Relaxed structures: SnTiO2S

In SnTiO2S, every S atom was replaced by Se or Te. Each began in the structure of SnTiO2S, and the atoms and the lattice relaxed within its symmetry.

SnTiO2S (Pmm2), unstable to distortion according to a learned potential, relaxed in LDA (doubtful):
{"group": "Pmm2", "cell": {"a": 3.764, "b": 4.841, "c": 4.046}, "sites": [["O", "1b", 0, 0.5, 0.4884], ["O", "1d", 0.5, 0.5, 0.0058], ["S", "1c", 0.5, 0, 0.535], ["Sn", "1a", 0, 0, 0.0855], ["Ti", "1d", 0.5, 0.5, 0.5755]]}

SnTiO2Se (Pmm2), unstable to distortion according to a learned potential, relaxed in LDA (doubtful):
{"group": "Pmm2", "cell": {"a": 3.689, "b": 5.033, "c": 4.381}, "sites": [["O", "1b", 0, 0.5, 0.5037], ["O", "1d", 0.5, 0.5, 0.9944], ["Se", "1c", 0.5, 0, 0.5203], ["Sn", "1a", 0, 0, 0.0683], ["Ti", "1d", 0.5, 0.5, 0.6036]]}

SnTiO2Se (Pmm2), held on the lattice of SnTiO2S, relaxed in LDA (doubtful):
{"group": "Pmm2", "cell": {"a": 3.762, "b": 4.84, "c": 4.054}, "sites": [["O", "1b", 0, 0.5, 0.5633], ["O", "1d", 0.5, 0.5, 0.0468], ["Se", "1c", 0.5, 0, 0.478], ["Sn", "1a", 0, 0, 0.9873], ["Ti", "1d", 0.5, 0.5, 0.6149]]}
